Relaxed structures: K2Li4AsSb

In K2Li4AsSb, one Sb atom in 4 was replaced by Si, Ge or Te. All runs used one cell of 32 atoms, in which the atoms and the lattice relaxed.

K2Li4AsSb (Pmm2), relaxed in PBEsol:
{"group": "Pmm2", "cell": {"a": 4.579, "b": 6.787, "c": 6.394}, "sites": [["As", "1c", 0.5, 0, 0.4294], ["K", "1a", 0, 0, 0.004], ["K", "1d", 0.5, 0.5, 0.2094], ["Li", "2g", 0, 0.1886, 0.492], ["Li", "2h", 0.5, 0.2898, 0.6914], ["Sb", "1b", 0, 0.5, 0.7741]]}

Si substituting for Sb in K2Li4AsSb (Pmm2), 1 in 4, spin-polarized, relaxed in r2SCAN:
{"group": "Fmm2", "cell": {"a": 13.749, "b": 18.151, "c": 12.917}, "sites": [["As", "16e", 0.2489, 0.1252, 0.0336], ["K", "8b", 0.25, 0.25, 0.247], ["K", "8c", 0, 0.1193, 0.1469], ["K", "8c", 0, 0.1254, 0.6446], ["K", "8d", 0.2491, 0, 0.2466], ["Li", "8d", 0.1526, 0, 0.5044], ["Li", "8d", 0.1595, 0, 0], ["Li", "16e", 0.1043, 0.1264, 0.9058], ["Li", "16e", 0.107, 0.12, 0.4054], ["Li", "16e", 0.1565, 0.2485, 0.5027], ["Sb", "4a", 0, 0, 0.8647], ["Sb", "8c", 0, 0.2455, 0.3632], ["Si", "4a", 0, 0, 0.3723]]}

Si substituting for Sb in K2Li4AsSb (Pmm2), 1 in 4, spin-polarized, relaxed in PBEsol:
{"group": "Fmm2", "cell": {"a": 13.533, "b": 18.041, "c": 12.887}, "sites": [["As", "16e", 0.2495, 0.1253, 0.0357], ["K", "8b", 0.25, 0.25, 0.247], ["K", "8c", 0, 0.1192, 0.1478], ["K", "8c", 0, 0.1252, 0.6444], ["K", "8d", 0.2479, 0, 0.2467], ["Li", "8d", 0.1498, 0, 0.5047], ["Li", "8d", 0.1591, 0, 0.0011], ["Li", "16e", 0.1061, 0.126, 0.9052], ["Li", "16e", 0.1069, 0.12, 0.4041], ["Li", "16e", 0.155, 0.2487, 0.5036], ["Sb", "4a", 0, 0, 0.8629], ["Sb", "8c", 0, 0.2465, 0.3611], ["Si", "4a", 0, 0, 0.3698]]}

Ge substituting for Sb in K2Li4AsSb (Pmm2), 1 in 4, spin-polarized, relaxed in r2SCAN:
{"group": "Fmm2", "cell": {"a": 13.746, "b": 18.157, "c": 12.936}, "sites": [["As", "16e", 0.2489, 0.1253, 0.0337], ["Ge", "4a", 0, 0, 0.3704], ["K", "8b", 0.25, 0.25, 0.247], ["K", "8c", 0, 0.1195, 0.1469], ["K", "8c", 0, 0.1256, 0.645], ["K", "8d", 0.2494, 0, 0.2462], ["Li", "8d", 0.1528, 0, 0.5044], ["Li", "8d", 0.1593, 0, 0.0001], ["Li", "16e", 0.1044, 0.1264, 0.9059], ["Li", "16e", 0.1073, 0.1203, 0.4055], ["Li", "16e", 0.1566, 0.2486, 0.5028], ["Sb", "4a", 0, 0, 0.8647], ["Sb", "8c", 0, 0.2456, 0.3633]]}

Ge substituting for Sb in K2Li4AsSb (Pmm2), 1 in 4, spin-polarized, relaxed in PBEsol:
{"group": "Fmm2", "cell": {"a": 13.535, "b": 18.049, "c": 12.909}, "sites": [["As", "16e", 0.2494, 0.1254, 0.0358], ["Ge", "4a", 0, 0, 0.3678], ["K", "8b", 0.25, 0.25, 0.2469], ["K", "8c", 0, 0.1195, 0.1475], ["K", "8c", 0, 0.1253, 0.6448], ["K", "8d", 0.2484, 0, 0.2462], ["Li", "8d", 0.1502, 0, 0.5047], ["Li", "8d", 0.1588, 0, 0.0013], ["Li", "16e", 0.1061, 0.126, 0.9053], ["Li", "16e", 0.1074, 0.1204, 0.4042], ["Li", "16e", 0.1551, 0.2487, 0.5037], ["Sb", "4a", 0, 0, 0.863], ["Sb", "8c", 0, 0.2465, 0.3613]]}

Te substituting for Sb in K2Li4AsSb (Pmm2), 1 in 4, relaxed in r2SCAN:
{"group": "Fmm2", "cell": {"a": 13.617, "b": 18.364, "c": 13.324}, "sites": [["As", "16e", 0.2499, 0.1243, 0.5338], ["K", "8b", 0.25, 0.25, 0.2434], ["K", "8c", 0, 0.1267, 0.1446], ["K", "8c", 0, 0.1278, 0.6505], ["K", "8d", 0.2463, 0, 0.7439], ["Li", "8d", 0.1528, 0, 0.0017], ["Li", "8d", 0.1598, 0, 0.5075], ["Li", "16e", 0.1058, 0.1252, 0.9043], ["Li", "16e", 0.1086, 0.1269, 0.4072], ["Li", "16e", 0.1561, 0.2494, 0.0022], ["Sb", "4a", 0, 0, 0.8617], ["Sb", "8c", 0, 0.2483, 0.3642], ["Te", "4a", 0, 0, 0.3686]]}

Te substituting for Sb in K2Li4AsSb (Pmm2), 1 in 4, relaxed in PBEsol:
{"group": "Fmm2", "cell": {"a": 13.416, "b": 18.251, "c": 13.257}, "sites": [["As", "16e", 0.25, 0.1243, 0.0361], ["K", "8b", 0.25, 0.25, 0.2435], ["K", "8c", 0, 0.1265, 0.1445], ["K", "8c", 0, 0.1277, 0.6505], ["K", "8d", 0.2465, 0, 0.7439], ["Li", "8d", 0.1521, 0, 0.0024], ["Li", "8d", 0.1578, 0, 0.5087], ["Li", "16e", 0.1068, 0.1252, 0.9033], ["Li", "16e", 0.1094, 0.1266, 0.4061], ["Li", "16e", 0.1549, 0.2495, 0.0033], ["Sb", "4a", 0, 0, 0.8597], ["Sb", "8c", 0, 0.2482, 0.362], ["Te", "4a", 0, 0, 0.3663]]}
